Crystal record: Cd3CS (P3m1)

Cd3CS was built from Zn3CSe (P3m1; itself made from Mg3As2 by substitution) by replacing Se by S, then replacing Zn by Cd.

How was it computed?
VASP relaxed the cell in rev-vdW-DF2, with PBE PAW potentials (C, S, Cd), a 520 eV cutoff, Gaussian smearing of 0.1 eV.

Computing times, on virtual CPUs of a shared server
Method | k-points | One run
rev-vdW-DF2 (VASP) | 12×12×6 | 3.4 min on 2 CPUs
One run is the wall time to compute the 5-atom cell from scratch, at fixed geometry with those k-points, plus any analysis of its bands, orbitals and charges, which differs between methods.

A machine-learned potential finds that this structure, once disturbed, distorts and gains at least 59 meV per atom. The density of states is a broadened average over interpolated bands, and can be 20% or more from the value at the Fermi level itself. The formation energy's elemental references include diamond-cubic C and the S8 molecule.

Where are the atoms?
The crystal is trigonal (P3m1). Its primitive cell in POSCAR format:
Cd3CS
1.0
3.9655 0 0
-1.9828 3.4342 0
0 0 6.9993
C Cd S
1 3 1
Direct
0.6667 0.3333 0.2594
0 0 0.3035
0.6667 0.3333 0.5952
0.3333 0.6667 0.0431
0 0 0.7988

What does the calculation predict?
Property | rev-vdW-DF2
Formation energy (eV/atom) | 0.442
Volume per atom (Å³) | 19.06
Density of states at E_F (states/eV per atom) | 0.16

It has no band gap in rev-vdW-DF2, and the states at the Fermi level are mainly C p and Cd s.

What is known of its stability?
In rev-vdW-DF2 it is unstable against its elements.